Crystal record: Cs4Ca4AsPSb2 (I4mm)

Cs4Ca4AsPSb2 was modelled from Cs2Ca2AsSb (P4mm) by replacing 50% of the As by P in an ordered pattern.

We optimised the atoms and lattice with plane-wave r2SCAN in VASP, keeping the symmetry. For comparison we relaxed it with the hybrid HSE06 (VASP) and PBEsol (VASP).

Computing times, on virtual CPUs of a shared Intel Xeon server
Method | k-points | One run
r2SCAN (VASP) | 4×4×4 | 5.2 min on 4 CPUs
PBEsol (VASP) | 4×4×4 | 3.9 min on 2 CPUs
mBJ (VASP) | 4×4×4 | 7.6 min on 2 CPUs
r2SCAN-L (VASP) | 4×4×4 | 9 min on 12 CPUs
r2SCAN0 (VASP) | 2×2×2 | 5.3 min on 16 CPUs
HSE06 (VASP) | 2×2×2 | 6.7 min on 16 CPUs
One run is the wall time to compute the 12-atom cell from scratch, at fixed geometry with those k-points, plus any analysis of its bands, orbitals and charges, which differs between methods. Semilocal runs correct the energies, forces and stresses of r2SCAN0 (VASP) and HSE06 (VASP) for a coarse k-mesh, and a single run's time leaves them out.

Spin-orbit coupling is left out of the properties listed below, though the crystal holds Sb. The formation energy's elemental references include orthorhombic P. The HSE06 k-mesh is coarse, which can put its gap about 0.05 eV off.

The crystal is tetragonal (I4mm). Its primitive cell in POSCAR format:
Cs4Ca4AsPSb2
1.0
-5.2882 5.2882 0
-5.2882 -5.2882 0
5.2882 0 8.5725
Ca P As Sb Cs
4 1 1 2 4
Direct
0.0766 0.0726 0.6492
0.5726 0.5766 0.6492
0.5726 0.0726 0.6492
0.0766 0.5766 0.6492
0.4003 0.9003 0.8006
0.9064 0.4064 0.8128
0.2244 0.2244 0.4488
0.7244 0.7244 0.4488
0.0011 0.0011 0.0023
0.5011 0.5011 0.0023
0.1325 0.6325 0.265
0.6307 0.1307 0.2613

At 0 K, PBEsol finds no imaginary vibration at the zone centre.

Property | r2SCAN | HSE06 | PBEsol
Band gap (eV) | 2.04 | 2.21 | 1.66
Formation energy (eV/atom) | −1.009 | −0.909 | −0.834
Volume per atom (Å³) | 39.96 | 40.03 | 38.26
Bulk modulus (GPa) | 20 | n/a | 20
Harmonic-mean electron mass (m_e) | 0.524 | 0.230 | 0.226
Shear modulus (GPa) | 10 | n/a | 10

In r2SCAN the gap is nearly direct in this ordered cell; the valence edge is mainly Sb p and Ca d. r2SCAN0 typically makes a semiconductor's gap 0.7 eV too wide. The hybrid r2SCAN0 in the program VASP disagrees on the band gap, giving 3.16 eV.